Relaxed structures: K6ZnS4

The amount of As in K6ZnS4 was varied, by putting it in place of one S atom (7-fold site) in cells of 44 and 22 atoms. In each cell the atoms and the lattice relaxed.

K6ZnS4 (P63mc), relaxed in PBEsol (GPAW):
{"group": "P6_3mc", "cell": {"a": 9.679, "c": 7.545}, "sites": [["K", "6c", 0.0559, 0.528, 0.8636], ["K", "6c", 0.1471, 0.2942, 0.5416], ["S", "2b", "1/3", "2/3", 0.5659], ["S", "6c", 0.1975, 0.395, 0.1499], ["Zn", "2b", "1/3", "2/3", 0.2483]]}

K6ZnS4 (P63mc), relaxed in TPSS (VASP):
{"group": "P6_3mc", "cell": {"a": 9.85, "c": 7.711}, "sites": [["K", "6c", 0.0559, 0.528, 0.8644], ["K", "6c", 0.1475, 0.2951, 0.5407], ["S", "2b", "1/3", "2/3", 0.5644], ["S", "6c", 0.1975, 0.3951, 0.1507], ["Zn", "2b", "1/3", "2/3", 0.2479]]}

As substituting for S (7-fold site) in K6ZnS4 (P63mc), 6.25% As, spin-polarized, relaxed in PBEsol (GPAW):
{"group": "P3m1", "cell": {"a": 9.691, "c": 15.226}, "sites": [["As", "1a", 0, 0, 0.0336], ["K", "3d", 0.0384, 0.5192, 0.7679], ["K", "3d", 0.0408, 0.5204, 0.2712], ["K", "3d", 0.1862, 0.3725, 0.5218], ["K", "3d", 0.1926, 0.3853, 0.0169], ["K", "3d", 0.2772, 0.1386, 0.6811], ["K", "3d", 0.2827, 0.1413, 0.1875], ["K", "3d", 0.3897, 0.1948, 0.4328], ["K", "3d", 0.3911, 0.1955, 0.9308], ["S", "1a", 0, 0, 0.5338], ["S", "1c", "2/3", "1/3", 0.2822], ["S", "1c", "2/3", "1/3", 0.7818], ["S", "3d", 0.1361, 0.2723, 0.328], ["S", "3d", 0.1367, 0.2735, 0.8224], ["S", "3d", 0.5309, 0.0619, 0.0756], ["S", "3d", 0.5312, 0.0624, 0.5747], ["Zn", "1a", 0, 0, 0.3762], ["Zn", "1a", 0, 0, 0.8714], ["Zn", "1c", "2/3", "1/3", 0.1241], ["Zn", "1c", "2/3", "1/3", 0.6239]]}

As substituting for S (7-fold site) in K6ZnS4 (P63mc), 12.5% As, spin-polarized, relaxed in PBEsol (GPAW):
{"group": "P3m1", "cell": {"a": 9.711, "c": 7.665}, "sites": [["As", "1a", 0, 0, 0.0686], ["K", "3d", 0.0399, 0.52, 0.537], ["K", "3d", 0.1926, 0.3851, 0.0364], ["K", "3d", 0.283, 0.1415, 0.3734], ["K", "3d", 0.3912, 0.1956, 0.8638], ["S", "1c", "2/3", "1/3", 0.5623], ["S", "3d", 0.1371, 0.2741, 0.6505], ["S", "3d", 0.5314, 0.0628, 0.1504], ["Zn", "1a", 0, 0, 0.7464], ["Zn", "1c", "2/3", "1/3", 0.2473]]}

As substituting for S (7-fold site) in K6ZnS4 (P63mc), 12.5% As, spin-polarized, relaxed in TPSS (VASP):
{"group": "P3m1", "cell": {"a": 9.891, "c": 7.824}, "sites": [["As", "1b", "1/3", "2/3", 0.9334], ["K", "3d", 0.0506, 0.5253, 0.6261], ["K", "3d", 0.1411, 0.2822, 0.964], ["K", "3d", 0.2945, 0.1472, 0.4636], ["K", "3d", 0.5289, 0.0577, 0.1355], ["S", "1c", "2/3", "1/3", 0.4391], ["S", "3d", 0.1962, 0.3924, 0.349], ["S", "3d", 0.3961, 0.1981, 0.8491], ["Zn", "1b", "1/3", "2/3", 0.2531], ["Zn", "1c", "2/3", "1/3", 0.7534]]}
